Relaxed structures: AgIn5Te8

In AgIn5Te8, every Ag atom was replaced by Li or Cu. Each began in the structure of AgIn5Te8, and the atoms and the lattice relaxed within its symmetry.

CuIn5Te8 (C2), relaxed in PBEsol (VASP):
{"group": "C2", "cell": {"a": 8.697, "b": 12.311, "c": 8.702, "beta": 90.17}, "sites": [["Cu", "2a", 0, 0.9981, 0], ["In", "2a", 0, 0.5101, 0], ["In", "2b", 0, 0.5009, 0.5], ["In", "2b", 0, 0.9911, 0.5], ["In", "4c", 0.2395, 0.7503, 0.7572], ["Te", "4c", 0.03, 0.3596, 0.7526], ["Te", "4c", 0.0311, 0.8705, 0.231], ["Te", "4c", 0.2286, 0.1283, 0.974], ["Te", "4c", 0.2476, 0.1413, 0.5326]]}
